Hexagonal NbIrCo from first principles

The starting structure is a calculated one from the Open Quantum Materials Database.

How was it computed?
The geometry is from r2SCAN (VASP, 450 eV cutoff) under symmetry constraints. Values from PBEsol (VASP) and the machine-learned potential SevenNet-0 follow a separate relaxation.

Computing times, on virtual CPUs of a shared Intel Xeon server
Method | k-points | One run
r2SCAN (VASP) | 10×10×7 | 2.4 min on 2 CPUs
PBEsol (VASP) | 10×10×7 | 65 s on 1 CPU
MS-PBEl (VASP) | 10×10×7 | 6 min on 1 CPU
r2SCAN+rVV10 (VASP) | 10×10×7 | 5.5 min on 1 CPU
SevenNet-0 | n/a | under 1 s on 1 CPU
One run is the wall time to compute the 6-atom cell from scratch, at fixed geometry with those k-points, plus any analysis of its bands, orbitals and charges, which differs between methods.

The properties listed below are for a state with no moment on Co. The density of states is a broadened average over interpolated bands, and can be 20% or more from the value at the Fermi level itself.

Where are the atoms?
The crystal is hexagonal (P63/mmc). Its primitive cell in POSCAR format:
NbIrCo
1.0
4.2327 0 0
-2.1163 3.6656 0
0 0 5.3484
Co Nb Ir
2 2 2
Direct
0.3333 0.6667 0.75
0.6667 0.3333 0.25
0.3333 0.6667 0.25
0.6667 0.3333 0.75
0 0 0
0 0 0.5

What is known of its stability?
At 0 K, PBEsol finds no imaginary vibration at the zone centre, though SevenNet-0 finds it unstable against strain.

What does the calculation predict?
Property | Method and value
Formation energy (eV/atom) | r2SCAN gives −0.382, PBEsol gives −0.437, SevenNet-0 gives −0.294
Volume per atom (Å³) | r2SCAN gives 13.83, PBEsol gives 13.61, SevenNet-0 gives 14.17
Bulk modulus (GPa) | PBEsol gives 292
Density of states at E_F (states/eV per atom) | r2SCAN gives 0.75, PBEsol gives 0.78
Shear modulus (GPa) | PBEsol gives 128
Debye temperature from elasticity (K) | PBEsol gives 421
Highest phonon at Γ (cm⁻¹) | PBEsol gives 256, SevenNet-0 gives 128

It has no band gap in r2SCAN, and the states at the Fermi level are mainly Co d and Ir d. The hybrid HSE06 in the program VASP has no result, as it failed a test of convergence.